Triclinic CuMnMo2O8 from first principles

The starting structure is that of CuMoO4 (P-1), with the Cu on one of its sites replaced by Mn.

VASP relaxed the atoms and the lattice in PBE+U, with PBE PAW potentials (O, Mn_pv, Cu, Mo_pv), a 520 eV cutoff, Gaussian smearing of 0.05 eV, U = 3.9 eV on Mn d, U = 4.38 eV on Mo d and 4×4×3 k-points along the computed cell's own vectors. r2SCAN was run once at that geometry, with no U, from the same starting spins. The spins are collinear and spin–orbit coupling is left out, so no moment has an orbital part. An atom's moment is the part within a sphere round it, so the atoms' moments needn't add up to the cell's. In a test, such moments on V to Ni lay typically 0.2 to 0.4 μB from measured ordered moments. In a test, a search of spin orders like the one below ended with antiparallel spins for three in four known antiferromagnets, and with parallel ones for seven in eight ferromagnets.

Computing times, on virtual CPUs of a shared server
Method | k-points | Work | Runs | Total CPU time
PBE+U (VASP) | 4×4×3 | 1 cell of 24 atoms, relaxed | 8 | 7 h
r2SCAN (VASP) | 4×4×3 | 1 cell of 24 atoms, fixed geometry | 1 | 1.9 h
A total includes any relaxation, mostly from another method's geometry, and further runs for band edges, spin states, other properties or references, whose cells and meshes can differ.

The PBE+U formation energy is against the pure elements, each relaxed by the same method but with no U on Mn or Mo. It includes the fitted corrections of Wang et al. (2021) that the Materials Project uses: −0.687 eV for each O, −1.668 eV for each Mn and −3.202 eV for each Mo. In a test on known compounds, such values lay typically 0.05 eV per atom from measured enthalpies, and over 0.18 in one case of ten. It doesn't show whether the crystal is stable against other compounds.

The crystal is triclinic, P-1 (No. 2), with a = 6.541 Å, b = 7.039 Å, c = 7.673 Å, α = 73.3°, β = 72.9°, γ = 85.1°. These and the sites are of the conventional cell, and the computed one has 24 atoms.

Element | Site | Position | Spin moment in PBE+U (μB) | Spin moment in r2SCAN (μB)
O | 2i | 0.8544, 0.3464, 0.0797 | −0.07 | −0.05
O | 2i | 0.5215, 0.3401, 0.4061 | −0.03 | −0.01
O | 2i | 0.1314, 0.3577, 0.7630 | −0.09 | −0.07
O | 2i | 0.5130, 0.6778, 0.0803 | −0.05 | −0.04
O | 2i | 0.1484, 0.6677, 0.4332 | −0.04 | −0.01
O | 2i | 0.7906, 0.0227, 0.4154 | −0.01 | 0.01
O | 2i | 0.1935, 0.0262, 0.0512 | −0.01 | 0.00
O | 2i | 0.1383, 0.3106, 0.2475 | −0.01 | 0.01
Mn | 2i | 0.2002, 0.2952, 0.5028 | 4.53 | 4.39
Cu | 2i | 0.1983, 0.6900, 0.1536 | −0.56 | −0.60
Mo | 2i | 0.2106, 0.2776, 0.9985 | 0.07 | 0.07
Mo | 2i | 0.7919, 0.2792, 0.3577 | 0.09 | 0.10

Net spin moment of the 24-atom cell: PBE+U gives 8.00 μB, r2SCAN gives 8.00 μB
Formation energy: PBE+U gives −1.855 eV/atom
Volume: PBE+U gives 13.48 Å³ per atom

In PBE+U the state given has antiparallel spins that don't cancel, and a gap at the computed k-points. Its spins started with sizes of 5 μB on Mn and 1 μB on Cu. The crystal was first relaxed from a start with parallel spins, and two other patterns of signs were then tried at that geometry. The lower lay 17 meV per atom of Cu or Mn below the first state, so it was relaxed in its turn and is the one given. The first had parallel spins, with a net moment of 11.98 μB for this cell. An order that wasn't tried may lie lower. The relaxation kept the symmetry of the atoms and their starting spins. Any distortions of under 0.02 Å were then averaged out.